Relaxed structures: ZnSnP2

In ZnSnP2, one Zn atom in 8 was replaced by Si, Ni or As. All runs used one cell of 32 atoms, in which the atoms and the lattice relaxed.

Si substituting for Zn in ZnSnP2 (I-42d), 1 in 8, relaxed in r2SCAN (VASP):
{"group": "I-4", "cell": {"a": 8.071, "c": 22.278}, "sites": [["P", "8g", 0.0099, 0.267, 0.3158], ["P", "8g", 0.0109, 0.7596, 0.5623], ["P", "8g", 0.0122, 0.2588, 0.8104], ["P", "8g", 0.0132, 0.7756, 0.0599], ["Si", "2a", 0, 0, 0], ["Sn", "4e", 0, 0, 0.2543], ["Sn", "4f", 0, 0.5, 0.001], ["Sn", "8g", 0.2425, 0.7488, 0.8756], ["Zn", "2b", 0, 0, 0.5], ["Zn", "2c", 0, 0.5, 0.25], ["Zn", "2d", 0, 0.5, 0.75], ["Zn", "8g", 0.2441, 0.2529, 0.8752]]}

Si substituting for Zn in ZnSnP2 (I-42d), 1 in 8, relaxed in PBEsol (VASP):
{"group": "I-4", "cell": {"a": 8.041, "c": 22.166}, "sites": [["P", "8g", 0.0109, 0.2684, 0.3159], ["P", "8g", 0.0124, 0.7611, 0.5623], ["P", "8g", 0.0133, 0.2596, 0.8101], ["P", "8g", 0.0149, 0.7749, 0.0603], ["Si", "2a", 0, 0, 0], ["Sn", "4e", 0, 0, 0.2546], ["Sn", "4f", 0, 0.5, 0.0009], ["Sn", "8g", 0.2423, 0.7488, 0.8757], ["Zn", "2b", 0, 0, 0.5], ["Zn", "2c", 0, 0.5, 0.25], ["Zn", "2d", 0, 0.5, 0.75], ["Zn", "8g", 0.244, 0.2529, 0.875]]}

Ni substituting for Zn in ZnSnP2 (I-42d), 1 in 8, spin-polarized, relaxed in r2SCAN (VASP):
{"group": "I-4", "cell": {"a": 7.961, "c": 22.491}, "sites": [["Ni", "2a", 0, 0, 0], ["P", "8g", 0.0104, 0.7602, 0.5625], ["P", "8g", 0.0109, 0.2595, 0.8123], ["P", "8g", 0.011, 0.2636, 0.314], ["P", "8g", 0.0126, 0.7743, 0.0579], ["Sn", "4e", 0, 0, 0.2517], ["Sn", "4f", 0, 0.5, 0.0006], ["Sn", "8g", 0.2456, 0.2478, 0.1235], ["Zn", "2b", 0, 0, 0.5], ["Zn", "2c", 0, 0.5, 0.25], ["Zn", "2d", 0, 0.5, 0.75], ["Zn", "8g", 0.2475, 0.7524, 0.1237]]}

Ni substituting for Zn in ZnSnP2 (I-42d), 1 in 8, spin-polarized, relaxed in PBEsol (VASP):
{"group": "I-4", "cell": {"a": 7.902, "c": 22.511}, "sites": [["Ni", "2a", 0, 0, 0], ["P", "8g", 0.0114, 0.7611, 0.5623], ["P", "8g", 0.0123, 0.261, 0.8123], ["P", "8g", 0.0125, 0.2648, 0.314], ["P", "8g", 0.0147, 0.7793, 0.058], ["Sn", "4e", 0, 0, 0.2517], ["Sn", "4f", 0, 0.5, 0.0013], ["Sn", "8g", 0.2447, 0.2476, 0.1235], ["Zn", "2b", 0, 0, 0.5], ["Zn", "2c", 0, 0.5, 0.25], ["Zn", "2d", 0, 0.5, 0.75], ["Zn", "8g", 0.2475, 0.7524, 0.1238]]}

As substituting for Zn in ZnSnP2 (I-42d), 1 in 8, relaxed in r2SCAN (VASP):
{"group": "I-4", "cell": {"a": 8.052, "c": 22.764}, "sites": [["As", "2a", 0, 0, 0], ["P", "8g", 0.0098, 0.2625, 0.813], ["P", "8g", 0.0103, 0.7619, 0.5623], ["P", "8g", 0.0126, 0.7479, 0.0663], ["P", "8g", 0.0126, 0.2586, 0.3111], ["Sn", "4e", 0, 0, 0.2482], ["Sn", "4f", 0, 0.5, 0.5013], ["Sn", "8g", 0.2464, 0.2468, 0.6264], ["Zn", "2b", 0, 0, 0.5], ["Zn", "2c", 0, 0.5, 0.25], ["Zn", "2d", 0, 0.5, 0.75], ["Zn", "8g", 0.2429, 0.7503, 0.6266]]}

As substituting for Zn in ZnSnP2 (I-42d), 1 in 8, relaxed in PBEsol (VASP):
{"group": "I-4", "cell": {"a": 8.015, "c": 22.68}, "sites": [["As", "2a", 0, 0, 0], ["P", "8g", 0.0111, 0.2636, 0.8128], ["P", "8g", 0.0117, 0.7633, 0.5624], ["P", "8g", 0.0139, 0.2602, 0.3111], ["P", "8g", 0.0142, 0.7489, 0.0663], ["Sn", "4e", 0, 0, 0.2484], ["Sn", "4f", 0, 0.5, 0.5016], ["Sn", "8g", 0.2464, 0.2471, 0.6264], ["Zn", "2b", 0, 0, 0.5], ["Zn", "2c", 0, 0.5, 0.25], ["Zn", "2d", 0, 0.5, 0.75], ["Zn", "8g", 0.2425, 0.75, 0.6268]]}
